Monoclinic Ni10Ga3Al3 from first principles

The starting structure is Materials Project mp-1228603.

VASP relaxed the atoms and the lattice in PBE, with PBE PAW potentials (Al, Ni_pv, Ga_d), a 520 eV cutoff, Gaussian smearing of 0.1 eV and 5×7×3 k-points along the computed cell's own vectors. The spins are collinear and spin–orbit coupling is left out, so no moment has an orbital part. An atom's moment is the part within a sphere round it, so the atoms' moments needn't add up to the cell's.

Computing times, on virtual CPUs of a shared Intel Xeon server
Method | k-points | Work | Runs | Total CPU time
PBE (VASP) | 5×7×3 | 1 cell of 16 atoms, relaxed | 4 | 2.5 h
A total includes any relaxation, mostly from another method's geometry, and further runs for band edges, spin states, other properties or references, whose cells and meshes can differ.

The PBE formation energy is against the pure elements, each relaxed by the same method, and has no fitted corrections. In a test on known compounds, such values lay typically 0.05 eV per atom from measured enthalpies, and over 0.18 in one case of ten. It doesn't show whether the crystal is stable against other compounds.

The crystal is monoclinic, Pm (No. 6), with a = 5.036 Å, b = 3.725 Å, c = 10.072 Å, β = 95.9°. These and the sites are of the conventional cell, and the computed one has 16 atoms.

Element | Site | Position | Spin moment in PBE (μB)
Al | 1b | 0.2807, 1/2, 0.3589 | 0.00
Al | 1b | 0.2799, 1/2, 0.8610 | 0.00
Al | 1b | 0.7193, 1/2, 0.1402 | 0.00
Ni | 1b | 0.7744, 1/2, 0.3858 | 0.00
Ni | 1b | 0.7733, 1/2, 0.8880 | 0.00
Ni | 1b | 0.2263, 1/2, 0.1131 | 0.00
Ni | 1b | 0.2256, 1/2, 0.6131 | 0.00
Ni | 1a | 0.9996, 0, 0.2492 | 0.00
Ni | 1a | 0.0005, 0, 0.7502 | 0.00
Ni | 1a | 0.5005, 0, 0.0006 | 0.00
Ni | 1a | 0.5009, 0, 0.4993 | 0.00
Ni | 1a | 0.4998, 0, 1/4 | 0.00
Ni | 1a | 0.4973, 0, 0.7514 | 0.00
Ga | 1b | 0.7183, 1/2, 0.6409 | 0.00
Ga | 1a | 0.0002, 0, 0.9999 | 0.00
Ga | 1a | 0.0033, 0, 0.4983 | 0.00

Net spin moment of the 16-atom cell: PBE gives 0.00 μB
Formation energy: PBE gives −0.471 eV/atom
Volume: PBE gives 11.75 Å³ per atom

In PBE the state given has no atom with a moment of 0.1 μB or more, and no gap or one of under 0.1 eV. Its spins started with sizes of 1.5 μB on Ni. The crystal was first relaxed from a start with parallel spins, and two other patterns of signs were then tried at that geometry. Both ended with much the same moments as the first. An order that wasn't tried may lie lower. The relaxation kept the symmetry of the atoms and their starting spins. Any distortions of under 0.02 Å were then averaged out.